Relaxed structures: Al2SiO5

One point defect at a time was put into Al2SiO5: Al vacancy (site 4 of 4); Al-on-Si antisite (site 1 of 2). The perfect cell has 32 atoms. Its lattice was held, and the atoms relaxed.

A neutral Al vacancy (site 4 of 4) in Al2SiO5 (P-1), 32-atom cell, spin-polarized, relaxed in r2SCAN (VASP):
31
Lattice="5.5681 0.0004 -0.0001 1.3728 6.989 0.0003 0.0011 2.2047 7.5344" pbc="T T T"
O 3.375 2.166 0.378
O 0.746 2.1 0.517
Si 4.874 5.072 0.477
Al 4.806 0.956 0.628
O 1.904 6.568 1.116
O 4.96 6.587 1.124
O 4.902 3.993 1.735
O 2.031 4.101 2.111
Al 3.457 2.938 2.201
Al 0.682 2.735 2.261
O 4.71 1.565 2.372
Si 2.052 5.711 2.512
O 2.185 1.675 2.776
Al 4.797 7.132 2.88
O 3.46 5.993 3.234
O 6.337 6.117 3.433
O 0.62 3.027 4.109
O 3.576 3.189 4.201
Al 2.149 2.043 4.627
O 4.838 7.65 4.718
Si 4.934 3.486 5.048
O 2.179 7.725 5.14
Al 6.249 6.426 5.271
O 5.083 5.042 5.491
O 1.866 5.123 5.775
O 2.005 2.613 6.393
O 5.007 2.619 6.432
O 6.167 7.086 7.026
Al 2.139 8.206 6.956
Si 2.024 4.114 7.06
O 3.48 7.078 7.247

A neutral Al vacancy (site 4 of 4) in Al2SiO5 (P-1), 32-atom cell, spin-polarized, relaxed in PBEsol (VASP):
31
Lattice="5.5868 0 -0.0008 1.3769 7.0087 0.0012 -0.0001 2.2121 7.56" pbc="T T T"
O 3.382 2.184 0.387
O 0.745 2.113 0.519
Si 4.891 5.089 0.498
Al 4.816 0.979 0.622
O 1.895 6.593 1.108
O 4.986 6.617 1.139
O 4.921 4.004 1.759
O 2.032 4.1 2.106
Al 3.469 2.944 2.226
Al 0.687 2.729 2.278
O 4.734 1.571 2.377
Si 2.056 5.717 2.502
O 2.19 1.665 2.785
Al 4.834 7.158 2.917
O 3.485 5.988 3.204
O 6.365 6.12 3.434
O 0.634 3.034 4.125
O 3.578 3.202 4.204
Al 2.163 1.981 4.66
O 4.882 7.669 4.722
Si 4.949 3.501 5.056
O 2.174 7.745 5.17
Al 6.272 6.475 5.278
O 5.082 5.068 5.491
O 1.877 5.151 5.789
O 2.016 2.619 6.422
O 5.015 2.64 6.456
Al 2.126 8.235 6.957
Si 2.028 4.141 7.072
O 6.176 7.104 7.061
O 3.469 7.106 7.32

A neutral Al-on-Si antisite (site 1 of 2) in Al2SiO5 (P-1), 32-atom cell, spin-polarized, relaxed in r2SCAN (VASP):
32
Lattice="5.5681 0.0004 -0.0001 1.3728 6.989 0.0003 0.0011 2.2047 7.5344" pbc="T T T"
O 3.384 2.123 0.398
O 0.741 2.121 0.471
Si 4.899 5.06 0.496
Al 4.818 0.939 0.61
O 1.913 6.608 1.028
O 4.936 6.559 1.17
O 4.889 3.982 1.736
O 2.047 3.979 2.008
Al 3.463 2.891 2.191
Al 0.693 2.727 2.252
O 4.74 1.545 2.37
Al 2.016 5.655 2.492
O 2.173 1.604 2.798
Al 4.858 7.15 2.954
O 3.454 6.009 3.443
O 6.255 6.095 3.501
O 0.63 3.132 4.091
O 3.558 3.216 4.142
Al 2.135 2.052 4.62
O 4.767 7.589 4.808
Si 4.908 3.522 5.013
O 2.211 7.657 5.16
Al 3.487 6.295 5.345
Al 6.258 6.468 5.28
O 4.889 5.105 5.489
O 2.055 5.219 5.808
O 2.001 2.639 6.365
O 4.979 2.651 6.393
Al 2.127 8.254 6.89
Si 2.043 4.134 7.04
O 3.558 7.05 7.142
O 6.189 7.077 7.051

A neutral Al-on-Si antisite (site 1 of 2) in Al2SiO5 (P-1), 32-atom cell, spin-polarized, relaxed in PBEsol (VASP):
32
Lattice="5.5868 0 -0.0008 1.3769 7.0087 0.0012 -0.0001 2.2121 7.56" pbc="T T T"
O 3.398 2.135 0.399
O 0.74 2.129 0.472
Si 4.915 5.072 0.496
Al 4.831 0.94 0.613
O 1.918 6.632 1.034
O 4.946 6.581 1.17
O 4.908 3.991 1.746
O 2.048 3.993 2.012
Al 3.472 2.903 2.204
Al 0.697 2.731 2.26
O 4.755 1.547 2.379
Al 2.032 5.677 2.51
O 2.18 1.614 2.806
Al 4.85 7.161 2.965
O 3.468 6.017 3.458
O 6.268 6.113 3.513
O 0.637 3.142 4.105
O 3.569 3.228 4.157
Al 2.146 2.057 4.636
O 4.784 7.615 4.828
Si 4.927 3.533 5.032
O 2.215 7.683 5.177
Al 3.495 6.308 5.339
Al 6.275 6.494 5.298
O 4.911 5.121 5.517
O 2.057 5.234 5.82
O 2.012 2.643 6.389
O 4.996 2.653 6.417
Al 2.137 8.277 6.916
Si 2.049 4.148 7.062
O 6.215 7.094 7.076
O 3.566 7.063 7.162
